Relaxed structures: W3Mo2

Films of W3Mo2 with (010) faces were cut to different thicknesses. Each has the bulk's composition, and bare surfaces. Indices refer to the conventional cell of the ordered crystal (Fmmm). On the cubic axes of the simpler crystal in which Mo and W aren't told apart, (010) is of the type {110}. The in-plane lattice was held at the bulk's, and all atoms relaxed.

W3Mo2 (Fmmm), relaxed in PBE (VASP):
{"group": "Fmmm", "cell": {"a": 3.175, "b": 4.504, "c": 22.413}, "sites": [["Mo", "8i", 0, 0, 0.0998], ["W", "4b", 0, 0, 0.5], ["W", "8i", 0, 0, 0.3001]]}

The (010) surface of W3Mo2 (Fmmm), 4.5 Å film, relaxed in PBE (VASP):
10
Lattice="11.3185 0 0 -0.4453 3.1436 0 0 0 15.252" pbc="T T F"
W 0 0 6.617
W 4.452 0.631 6.582
Mo 8.856 1.254 6.611
Mo 2.018 1.889 6.611
W 6.421 2.513 6.582
Mo 2.24 0.317 8.641
W -0.223 1.572 8.635
Mo 8.633 2.826 8.641
W 6.644 0.941 8.67
W 4.23 2.202 8.67

The (010) surface of W3Mo2 (Fmmm), 6.8 Å film, relaxed in PBE (VASP):
15
Lattice="11.3185 0 0 -0.4453 3.1436 0 0 0 17.504" pbc="T T F"
W 0 0 6.582
W 4.435 0.628 6.576
Mo 8.878 1.258 6.58
Mo 1.995 1.886 6.58
W 6.438 2.515 6.576
Mo 2.216 0.314 8.752
W 6.661 0.944 8.752
W -0.223 1.572 8.752
W 4.212 2.2 8.752
Mo 8.657 2.83 8.752
W 0 0 10.922
W 4.435 0.628 10.928
Mo 8.878 1.258 10.924
Mo 1.995 1.886 10.924
W 6.438 2.515 10.928

The (010) surface of W3Mo2 (Fmmm), 9.0 Å film, relaxed in PBE (VASP):
20
Lattice="11.3185 0 0 -0.4453 3.1436 0 0 0 19.756" pbc="T T F"
W 0 0 6.581
W 4.445 0.63 6.573
Mo 8.881 1.258 6.577
Mo 1.992 1.886 6.577
W 6.428 2.514 6.573
Mo 2.216 0.314 8.741
W 6.66 0.943 8.749
W 4.213 2.2 8.749
Mo 8.657 2.83 8.741
W -0.223 1.572 8.75
W 0 0 11.006
W 4.436 0.628 11.007
Mo 8.879 1.258 11.015
Mo 1.994 1.886 11.015
W 6.438 2.515 11.007
Mo 2.215 0.314 13.179
W 6.651 0.942 13.183
W -0.223 1.572 13.175
W 4.222 2.201 13.183
Mo 8.659 2.83 13.179
